Crystal record: Te4As3PO2 (Cm)

This crystal was modelled from Te2As2S (R-3m) by replacing 25% of the As by P in an ordered pattern, then replacing S by O.

How was it computed?
We optimised the atoms and lattice with plane-wave rVV10 in our DFT code, keeping the symmetry. We then ran the hybrid HSE06+D3(BJ) (VASP) on the result.

Computing times, on virtual CPUs of a shared AMD EPYC server
Method | k-points | One run
rVV10 (our DFT code) | 6×4×6 | 2.1 min on 1 CPU
r2SCAN-L (VASP) | 6×4×6 | not given
r2SCAN+D3(BJ) (VASP) | 6×4×6 | not given
MN12-SX (VASP) | 4×2×4 | not given
HSE06+D3(BJ) (VASP) | 4×3×4 | not given
One run is the wall time to compute the 10-atom cell from scratch, at fixed geometry with those k-points, plus any analysis of its bands, orbitals and charges, which differs between methods. Semilocal runs correct the energies, forces and stresses of HSE06+D3(BJ) (VASP) for a coarse k-mesh, and a single run's time leaves them out.

A machine-learned potential finds that this structure, once disturbed, distorts and gains at least 11 meV per atom. Spin-orbit coupling is left out of the properties listed below, though the crystal holds Te. The formation energy's elemental references include orthorhombic P. The HSE06+D3(BJ) k-mesh is coarse, which can put its gap about 0.05 eV off. The geometry comes from the rVV10 functional, which tends to make lattice constants too large, by up to about 3%.

Where are the atoms?
The crystal is monoclinic (Cm). Its primitive cell in JSON:
{"lattice_angstrom": [[1.9364, -3.3539, 0.0], [6.004, 3.4664, -0.5247], [-2.6165, 0.7253, 9.9214]], "species": ["O", "O", "P", "As", "As", "As", "Te", "Te", "Te", "Te"], "fractional": [[0.9787, 0.0962, 0.9573], [0.519, 0.4015, 0.0379], [0.1038, 0.6736, 0.2075], [0.5574, 0.198, 0.1148], [0.9418, 0.3051, 0.8837], [0.4012, 0.8282, 0.8024], [0.3399, 0.1342, 0.6798], [0.825, 0.6059, 0.65], [0.6745, 0.8838, 0.349], [0.1588, 0.3736, 0.3176]]}

What does the calculation predict?
Method | Band gap (eV) | Formation energy (eV/atom) | Volume per atom (Å³) | Harmonic-mean electron mass (m_e)
rVV10 | 0.16 | −0.251 | 26.25 | n/a
HSE06+D3(BJ) | 0.79 | n/a | n/a | 0.238

What is known of its stability?
At 0 K, the machine-learned potential MACE-MPA-0+D3(BJ) finds it unstable, with imaginary vibration at the zone centre (down to 49i cm⁻¹).